Zr8CN (Fm-3m)

Zr8CN was derived from Ti4N (Pm-3m) by replacing 50% of the N by C in an ordered pattern, then replacing Ti by Zr.

How was it computed?
Our DFT code relaxed the cell in r2SCAN, with our DFT code's soft PAW datasets, plane waves to 500 eV, Gaussian smearing of 0.1 eV. A copy was also relaxed with the hybrid HSE06 (our DFT code) and PBEsol (our DFT code).

Computing times, on virtual CPUs of a shared AMD EPYC server
Method | k-points | One run
r2SCAN (our DFT code) | 7×7×7 | 37 s on 1 CPU
PBEsol (our DFT code) | 7×7×7 | 20 s on 1 CPU
OFR2 (VASP) | 7×7×7 | not given
TPSS (VASP) | 7×7×7 | not given
HSE06 (our DFT code) | 7×7×7 | 56 s on 8 CPUs
One run is the wall time to compute the 10-atom cell from scratch, at fixed geometry with those k-points, plus any analysis of its bands, orbitals and charges, which differs between methods.

The formation energy's elemental references include diamond-cubic C. HSE06 tends to make a metal's bands too wide and its moments too large, so a GGA is often nearer to measurement. The density of states is a broadened average over interpolated bands, and can be 20% or more from the value at the Fermi level itself.

Where are the atoms?
{"space_group": "Fm-3m (No. 225)", "abc_angstrom": [9.189, 9.189, 9.189], "angles": [90, 90, 90], "sites": [["C", "4a", 0, 0, 0], ["N", "4b", 0, 0, 0.5], ["Zr", "8c", 0.25, 0.25, 0.25], ["Zr", "24e", 0, 0, 0.2517]]}

What does the calculation predict?
Property | Method and value
Formation energy (eV/atom) | r2SCAN gives −0.566, HSE06 gives −0.525, PBEsol gives −0.547
Volume per atom (Å³) | r2SCAN gives 19.40, HSE06 gives 19.21, PBEsol gives 18.74
Bulk modulus (GPa) | HSE06 gives 137, PBEsol gives 140
Density of states at E_F (states/eV per atom) | r2SCAN gives 0.96, HSE06 gives 0.82, PBEsol gives 0.96
Shear modulus (GPa) | HSE06 gives 72, PBEsol gives 71

It has no band gap in r2SCAN, and the states at the Fermi level are mainly Zr d. It has none in HSE06 either. The machine-learned potential SevenNet-l3i5 disagrees on the shear modulus, giving 38 GPa.

What is known of its stability?
At 0 K, r2SCAN finds no imaginary vibration at the zone centre.